Relaxed structures: Au2AgIn

In Au2AgIn, every Ag atom was replaced by Ni, Pd or Sn. Each began in the structure of Au2AgIn, and the atoms and the lattice relaxed within its symmetry.

Au2AgIn (I4/mmm), relaxed in optB88-vdW (VASP):
{"group": "I4/mmm", "cell": {"a": 4.321, "c": 8.121}, "sites": [["Ag", "2a", 0, 0, 0], ["Au", "4d", 0, 0.5, 0.25], ["In", "2b", 0, 0, 0.5]]}

Au2AgIn (I4/mmm), relaxed in r2SCAN (our DFT code):
{"group": "I4/mmm", "cell": {"a": 4.334, "c": 7.838}, "sites": [["Ag", "2a", 0, 0, 0], ["Au", "4d", 0, 0.5, 0.25], ["In", "2b", 0, 0, 0.5]]}

Au2NiIn (I4/mmm), relaxed in optB88-vdW (VASP):
{"group": "I4/mmm", "cell": {"a": 4.135, "c": 7.943}, "sites": [["Au", "4d", 0, 0.5, 0.25], ["In", "2b", 0, 0, 0.5], ["Ni", "2a", 0, 0, 0]]}

Au2PdIn (I4/mmm), relaxed in optB88-vdW (VASP):
{"group": "I4/mmm", "cell": {"a": 4.015, "c": 8.966}, "sites": [["Au", "4d", 0, 0.5, 0.25], ["In", "2b", 0, 0, 0.5], ["Pd", "2a", 0, 0, 0]]}

Au2SnIn (started in Fm-3m), unstable to distortion according to a learned potential, relaxed in optB88-vdW (VASP):
{"group": "I4/mmm", "cell": {"a": 5.006, "c": 7.082}, "sites": [["Au", "4d", 0, 0.5, 0.25], ["In", "2b", 0, 0, 0.5], ["Sn", "2a", 0, 0, 0]]}

Au2NiIn (I4/mmm), held on the lattice of Au2AgIn, spin-polarized, relaxed in PBEsol (our DFT code):
{"group": "I4/mmm", "cell": {"a": 4.188, "c": 8.133}, "sites": [["Au", "4d", 0, 0.5, 0.25], ["In", "2b", 0, 0, 0.5], ["Ni", "2a", 0, 0, 0]]}

Au2NiIn (I4/mmm), held on the lattice of Au2AgIn, spin-polarized, relaxed in optB88-vdW (VASP):
{"group": "I4/mmm", "cell": {"a": 4.317, "c": 8.134}, "sites": [["Au", "4d", 0, 0.5, 0.25], ["In", "2b", 0, 0, 0.5], ["Ni", "2a", 0, 0, 0]]}

Au2NiIn (I4/mmm), held on the lattice of Au2AgIn, spin-polarized, relaxed in r2SCAN (our DFT code):
{"group": "I4/mmm", "cell": {"a": 4.335, "c": 7.838}, "sites": [["Au", "4d", 0, 0.5, 0.25], ["In", "2b", 0, 0, 0.5], ["Ni", "2a", 0, 0, 0]]}
